Relaxed structures: Sn5Si3

In Sn5Si3, every Sn atom was replaced by C or Pb. Each began in the structure of Sn5Si3, and the atoms and the lattice relaxed within its symmetry.

Sn5Si3 (Cm), relaxed in rev-vdW-DF2 (VASP):
{"group": "Cm", "cell": {"a": 14.514, "b": 4.371, "c": 7.595, "beta": 99.95}, "sites": [["Si", "2a", 0.2477, 0.5, 0.2441], ["Si", "2a", 0.2519, 0, 0.7569], ["Si", "2a", 0.4995, 0.5, 0.9991], ["Sn", "2a", 0.0011, 0.5, 0.5008], ["Sn", "2a", 0.1842, 0, 0.0623], ["Sn", "2a", 0.1992, 0.5, 0.5661], ["Sn", "2a", 0.4309, 0.5, 0.2929], ["Sn", "2a", 0.4355, 0, 0.8276]]}

Sn5Si3 (Cm), relaxed in r2SCAN+SOC (our DFT code):
{"group": "Cm", "cell": {"a": 14.42, "b": 4.343, "c": 7.54, "beta": 99.95}, "sites": [["Si", "2a", 0.2478, 0.5, 0.2442], ["Si", "2a", 0.2521, 0, 0.7566], ["Si", "2a", 0.4995, 0.5, 0.9993], ["Sn", "2a", 0.001, 0.5, 0.5007], ["Sn", "2a", 0.1843, 0, 0.0623], ["Sn", "2a", 0.199, 0.5, 0.5661], ["Sn", "2a", 0.4308, 0.5, 0.293], ["Sn", "2a", 0.4356, 0, 0.8278]]}

Sn5Si3 (Cm), relaxed in revPBE0 (our DFT code):
{"group": "Cm", "cell": {"a": 14.448, "b": 4.351, "c": 7.552, "beta": 99.94}, "sites": [["Si", "2a", 0.2478, 0.5, 0.2443], ["Si", "2a", 0.2521, 0, 0.7565], ["Si", "2a", 0.4994, 0.5, 0.9993], ["Sn", "2a", 0.0008, 0.5, 0.5004], ["Sn", "2a", 0.1843, 0, 0.0623], ["Sn", "2a", 0.1988, 0.5, 0.5661], ["Sn", "2a", 0.431, 0.5, 0.2934], ["Sn", "2a", 0.4357, 0, 0.8278]]}

Sn5Si3 (Cm), relaxed in WC (SIESTA):
{"group": "Cm", "cell": {"a": 14.455, "b": 4.354, "c": 7.563, "beta": 99.94}, "sites": [["Si", "2a", 0.2476, 0.5, 0.2441], ["Si", "2a", 0.2518, 0, 0.7567], ["Si", "2a", 0.4996, 0.5, 0.999], ["Sn", "2a", 0.0012, 0.5, 0.5011], ["Sn", "2a", 0.1844, 0, 0.0623], ["Sn", "2a", 0.1993, 0.5, 0.5662], ["Sn", "2a", 0.4308, 0.5, 0.2928], ["Sn", "2a", 0.4354, 0, 0.8277]]}

C5Si3 (Cm), relaxed in r2SCAN (our DFT code):
{"group": "Cm", "cell": {"a": 9.783, "b": 2.959, "c": 5.151, "beta": 99.64}, "sites": [["C", "2a", 0.003, 0.5, 0.5086], ["C", "2a", 0.1663, 0.5, 0.5574], ["C", "2a", 0.1942, 0, 0.065], ["C", "2a", 0.441, 0, 0.7797], ["C", "2a", 0.4462, 0.5, 0.3418], ["Si", "2a", 0.0022, 0, 0.9964], ["Si", "2a", 0.2454, 0, 0.7399], ["Si", "2a", 0.2516, 0.5, 0.2612]]}

C5Si3 (Cm), relaxed in PBEsol (our DFT code):
{"group": "Cm", "cell": {"a": 9.775, "b": 2.949, "c": 5.15, "beta": 99.59}, "sites": [["C", "2a", 0.0028, 0.5, 0.5082], ["C", "2a", 0.1648, 0.5, 0.5568], ["C", "2a", 0.1946, 0, 0.065], ["C", "2a", 0.4413, 0, 0.777], ["C", "2a", 0.447, 0.5, 0.3445], ["Si", "2a", 0.0019, 0, 0.9967], ["Si", "2a", 0.2455, 0, 0.7393], ["Si", "2a", 0.2521, 0.5, 0.2624]]}

C5Si3 (Cm), relaxed in r2SCAN+SOC (our DFT code):
{"group": "Cm", "cell": {"a": 9.782, "b": 2.959, "c": 5.151, "beta": 99.64}, "sites": [["C", "2a", 0.003, 0.5, 0.5086], ["C", "2a", 0.1663, 0.5, 0.5574], ["C", "2a", 0.1942, 0, 0.065], ["C", "2a", 0.441, 0, 0.7797], ["C", "2a", 0.4462, 0.5, 0.3418], ["Si", "2a", 0.0022, 0, 0.9964], ["Si", "2a", 0.2454, 0, 0.7399], ["Si", "2a", 0.2516, 0.5, 0.2612]]}

C5Si3 (Cm), relaxed in revPBE0 (our DFT code):
{"group": "Cm", "cell": {"a": 9.782, "b": 2.953, "c": 5.153, "beta": 99.61}, "sites": [["C", "2a", 0.0027, 0.5, 0.508], ["C", "2a", 0.1655, 0.5, 0.5571], ["C", "2a", 0.1944, 0, 0.065], ["C", "2a", 0.4412, 0, 0.7784], ["C", "2a", 0.4468, 0.5, 0.3436], ["Si", "2a", 0.0022, 0, 0.9964], ["Si", "2a", 0.2454, 0, 0.7397], ["Si", "2a", 0.2518, 0.5, 0.2618]]}

C5Si3 (Cm), relaxed in HSE06 (our DFT code):
{"group": "Cm", "cell": {"a": 9.757, "b": 2.945, "c": 5.139, "beta": 99.61}, "sites": [["C", "2a", 0.0027, 0.5, 0.508], ["C", "2a", 0.1654, 0.5, 0.557], ["C", "2a", 0.1945, 0, 0.065], ["C", "2a", 0.4412, 0, 0.7782], ["C", "2a", 0.4468, 0.5, 0.3438], ["Si", "2a", 0.0022, 0, 0.9965], ["Si", "2a", 0.2454, 0, 0.7396], ["Si", "2a", 0.2519, 0.5, 0.2619]]}

C5Si3 (Cm), relaxed in WC (SIESTA):
{"group": "Cm", "cell": {"a": 9.842, "b": 2.969, "c": 5.182, "beta": 99.63}, "sites": [["C", "2a", 0.0025, 0.5, 0.5074], ["C", "2a", 0.1655, 0.5, 0.5569], ["C", "2a", 0.1944, 0, 0.0649], ["C", "2a", 0.4411, 0, 0.7782], ["C", "2a", 0.4469, 0.5, 0.344], ["Si", "2a", 0.0019, 0, 0.9968], ["Si", "2a", 0.2456, 0, 0.7396], ["Si", "2a", 0.252, 0.5, 0.262]]}

Pb5Si3 (Cm), relaxed in PBEsol (our DFT code):
{"group": "Cm", "cell": {"a": 15.035, "b": 4.422, "c": 7.873, "beta": 99.36}, "sites": [["Pb", "2a", 0.0039, 0.5, 0.5058], ["Pb", "2a", 0.183, 0, 0.0614], ["Pb", "2a", 0.2038, 0.5, 0.5664], ["Pb", "2a", 0.4267, 0.5, 0.2824], ["Pb", "2a", 0.4329, 0, 0.8323], ["Si", "2a", 0.0002, 0, 0.9988], ["Si", "2a", 0.2472, 0.5, 0.2428], ["Si", "2a", 0.2524, 0, 0.76]]}

Pb5Si3 (Cm), relaxed in rev-vdW-DF2 (VASP):
{"group": "Cm", "cell": {"a": 15.257, "b": 4.483, "c": 7.988, "beta": 99.29}, "sites": [["Pb", "2a", 0.0039, 0.5, 0.5055], ["Pb", "2a", 0.183, 0, 0.0616], ["Pb", "2a", 0.2028, 0.5, 0.5662], ["Pb", "2a", 0.4274, 0.5, 0.2843], ["Pb", "2a", 0.4331, 0, 0.8304], ["Si", "2a", 0.0001, 0, 0.9989], ["Si", "2a", 0.2474, 0.5, 0.2432], ["Si", "2a", 0.2523, 0, 0.7599]]}

Pb5Si3 (Cm), relaxed in r2SCAN+SOC (our DFT code):
{"group": "Cm", "cell": {"a": 15.022, "b": 4.477, "c": 7.848, "beta": 99.56}, "sites": [["Pb", "2a", 0.0031, 0.5, 0.5033], ["Pb", "2a", 0.1832, 0, 0.0618], ["Pb", "2a", 0.2036, 0.5, 0.5672], ["Pb", "2a", 0.4273, 0.5, 0.2852], ["Pb", "2a", 0.4339, 0, 0.8327], ["Si", "2a", 0.2468, 0.5, 0.2423], ["Si", "2a", 0.2525, 0, 0.7587], ["Si", "2a", 0.4995, 0.5, 0.9987]]}

Pb5Si3 (Cm), relaxed in HSE06 (our DFT code):
{"group": "Cm", "cell": {"a": 14.989, "b": 4.462, "c": 7.857, "beta": 99.49}, "sites": [["Pb", "2a", 0.0029, 0.5, 0.504], ["Pb", "2a", 0.1832, 0, 0.0617], ["Pb", "2a", 0.2032, 0.5, 0.5666], ["Pb", "2a", 0.4278, 0.5, 0.2852], ["Pb", "2a", 0.4339, 0, 0.832], ["Si", "2a", 0.2472, 0.5, 0.2425], ["Si", "2a", 0.2524, 0, 0.7588], ["Si", "2a", 0.4995, 0.5, 0.9991]]}

Pb5Si3 (Cm), relaxed in WC (SIESTA):
{"group": "Cm", "cell": {"a": 15.135, "b": 4.455, "c": 7.921, "beta": 99.4}, "sites": [["Pb", "2a", 0.0038, 0.5, 0.506], ["Pb", "2a", 0.1832, 0, 0.0612], ["Pb", "2a", 0.2036, 0.5, 0.5662], ["Pb", "2a", 0.4269, 0.5, 0.283], ["Pb", "2a", 0.4329, 0, 0.8325], ["Si", "2a", 0.0003, 0, 0.9989], ["Si", "2a", 0.2472, 0.5, 0.2426], ["Si", "2a", 0.2522, 0, 0.7596]]}

Pb5Si3 (Cm), held on the lattice of Sn5Si3, relaxed in r2SCAN (our DFT code):
{"group": "Cm", "cell": {"a": 14.421, "b": 4.347, "c": 7.537, "beta": 99.98}, "sites": [["Pb", "2a", 0.0046, 0.5, 0.5047], ["Pb", "2a", 0.1821, 0, 0.0624], ["Pb", "2a", 0.206, 0.5, 0.5666], ["Pb", "2a", 0.4281, 0.5, 0.2872], ["Pb", "2a", 0.4334, 0, 0.8326], ["Si", "2a", 0.2463, 0.5, 0.2399], ["Si", "2a", 0.2508, 0, 0.7591], ["Si", "2a", 0.4988, 0.5, 0.9975]]}

Pb5Si3 (Cm), held on the lattice of Sn5Si3, relaxed in PBEsol (our DFT code):
{"group": "Cm", "cell": {"a": 14.365, "b": 4.332, "c": 7.514, "beta": 100.01}, "sites": [["Pb", "2a", 0.005, 0.5, 0.5061], ["Pb", "2a", 0.182, 0, 0.063], ["Pb", "2a", 0.2067, 0.5, 0.5661], ["Pb", "2a", 0.4285, 0.5, 0.2866], ["Pb", "2a", 0.4324, 0, 0.8331], ["Si", "2a", 0.2466, 0.5, 0.2394], ["Si", "2a", 0.2498, 0, 0.7592], ["Si", "2a", 0.4989, 0.5, 0.9965]]}

Pb5Si3 (Cm), held on the lattice of Sn5Si3, relaxed in r2SCAN+SOC (our DFT code):
{"group": "Cm", "cell": {"a": 14.415, "b": 4.346, "c": 7.536, "beta": 99.99}, "sites": [["Pb", "2a", 0.0042, 0.5, 0.5046], ["Pb", "2a", 0.1825, 0, 0.0622], ["Pb", "2a", 0.2057, 0.5, 0.5667], ["Pb", "2a", 0.428, 0.5, 0.2869], ["Pb", "2a", 0.4335, 0, 0.8333], ["Si", "2a", 0.2462, 0.5, 0.2403], ["Si", "2a", 0.2509, 0, 0.7585], ["Si", "2a", 0.4991, 0.5, 0.9974]]}

Pb5Si3 (Cm), held on the lattice of Sn5Si3, relaxed in HSE06 (our DFT code):
{"group": "Cm", "cell": {"a": 14.398, "b": 4.34, "c": 7.523, "beta": 99.98}, "sites": [["Pb", "2a", 0.0041, 0.5, 0.504], ["Pb", "2a", 0.1824, 0, 0.0625], ["Pb", "2a", 0.2053, 0.5, 0.5669], ["Pb", "2a", 0.4283, 0.5, 0.2873], ["Pb", "2a", 0.4337, 0, 0.8321], ["Si", "2a", 0.2464, 0.5, 0.2406], ["Si", "2a", 0.251, 0, 0.7591], ["Si", "2a", 0.499, 0.5, 0.9976]]}

Pb5Si3 (Cm), held on the lattice of Sn5Si3, relaxed in WC (SIESTA):
{"group": "Cm", "cell": {"a": 14.447, "b": 4.359, "c": 7.562, "beta": 99.98}, "sites": [["Pb", "2a", 0.0052, 0.5, 0.5064], ["Pb", "2a", 0.1821, 0, 0.063], ["Pb", "2a", 0.2069, 0.5, 0.5662], ["Pb", "2a", 0.4285, 0.5, 0.2868], ["Pb", "2a", 0.4324, 0, 0.833], ["Si", "2a", 0.2465, 0.5, 0.2393], ["Si", "2a", 0.2496, 0, 0.7591], ["Si", "2a", 0.4989, 0.5, 0.9963]]}
